Magnetic moments of KNa2VO3 (Pnma)

The starting structure is that of KNa2GaO3 (Pnma), with Ga replaced by V.

VASP relaxed the atoms and the lattice in PBE+U, with PBE PAW potentials (O, Na_pv, K_sv, V_pv), a 520 eV cutoff, Gaussian smearing of 0.05 eV, U = 3.25 eV on V d and 4×4×2 k-points along the computed cell's own vectors. r2SCAN was run once at that geometry, with no U, from the same starting spins. The spins are collinear and spin–orbit coupling is left out, so no moment has an orbital part. An atom's moment is the part within a sphere round it, so the atoms' moments needn't add up to the cell's. In a test, such moments on V to Ni lay typically 0.2 to 0.4 μB from measured ordered moments. In a test, a search of spin orders like the one below ended with antiparallel spins for three in four known antiferromagnets, and with parallel ones for seven in eight ferromagnets.

Computing times, on virtual CPUs of a shared Intel Xeon server
Method | k-points | Work | Runs | Total CPU time
PBE+U (VASP) | 4×4×2 | 1 cell of 28 atoms, relaxed | 6 | 4.8 h
r2SCAN (VASP) | 4×4×2 | 1 cell of 28 atoms, fixed geometry | 1 | 87 min
A total includes any relaxation, mostly from another method's geometry, and further runs for band edges, spin states, other properties or references, whose cells and meshes can differ.

The PBE+U formation energy is against the pure elements, each relaxed by the same method but with no U on V. It includes the fitted corrections of Wang et al. (2021) that the Materials Project uses: −0.687 eV for each O and −1.700 eV for each V. In a test on known compounds, such values lay typically 0.05 eV per atom from measured enthalpies, and over 0.18 in one case of ten. It doesn't show whether the crystal is stable against other compounds.

Net spin moment of the 28-atom cell: PBE+U gives 0.00 μB, r2SCAN gives 0.00 μB
Formation energy: PBE+U gives −1.929 eV/atom
Volume: PBE+U gives 15.85 Å³ per atom

In PBE+U the state given has antiparallel spins that cancel, and a gap at the computed k-points. Its spins started with sizes of 3 μB on V. The crystal was first relaxed from a start with parallel spins, and two other patterns of signs were then tried at that geometry. The lower lay 36 meV per atom of V below the first state, so it was relaxed in its turn and is the one given. The first had parallel spins, with a net moment of 8.00 μB for this cell. An order that wasn't tried may lie lower. The relaxation kept the symmetry of the atoms and their starting spins. Any distortions of under 0.02 Å were then averaged out.

The crystal is orthorhombic (Pnma). Its 28-atom cell in fractional coordinates:
a, b, c = 6.666, 6.452, 10.32 Å; α, β, γ = 90°, 90°, 90°
O 0.2137 0.25 0.6783
O 0 0.5 0
O 0 0 0
O 0.655 0.25 0.1351
O 0.345 0.75 0.8649
O 0.155 0.25 0.3649
O 0.845 0.75 0.6351
O 0.2863 0.75 0.1783
O 0.5 0 0.5
O 0.5 0.5 0.5
O 0.7863 0.75 0.3217
O 0.7137 0.25 0.8217
Na 0.4966 0.4949 0.2662
Na 0.0034 0.5051 0.7662
Na 0.9966 0.4949 0.2338
Na 0.4966 0.0051 0.2662
Na 0.5034 0.5051 0.7338
Na 0.5034 0.9949 0.7338
Na 0.0034 0.9949 0.7662
Na 0.9966 0.0051 0.2338
K 0.1674 0.75 0.4681
K 0.3326 0.25 0.9681
K 0.8326 0.25 0.5319
K 0.6674 0.75 0.0319
V 0.3305 0.25 0.5098
V 0.8305 0.25 0.9902
V 0.1695 0.75 0.0098
V 0.6695 0.75 0.4902

Spin moments in μB, in the same order of atoms:
PBE+U: 0.00 0.00 0.00 0.00 0.00 0.00 0.00 0.00 0.00 0.00 0.00 0.00 0.00 0.00 0.00 0.00 0.00 0.00 0.00 0.00 0.00 0.00 0.00 0.00 1.82 −1.82 1.82 −1.82
r2SCAN: 0.01 0.00 0.00 0.00 0.00 0.00 0.00 0.01 0.00 0.00 −0.01 −0.01 0.00 0.00 0.00 0.00 0.00 0.00 0.00 0.00 0.00 0.00 0.00 0.00 1.72 −1.72 1.72 −1.72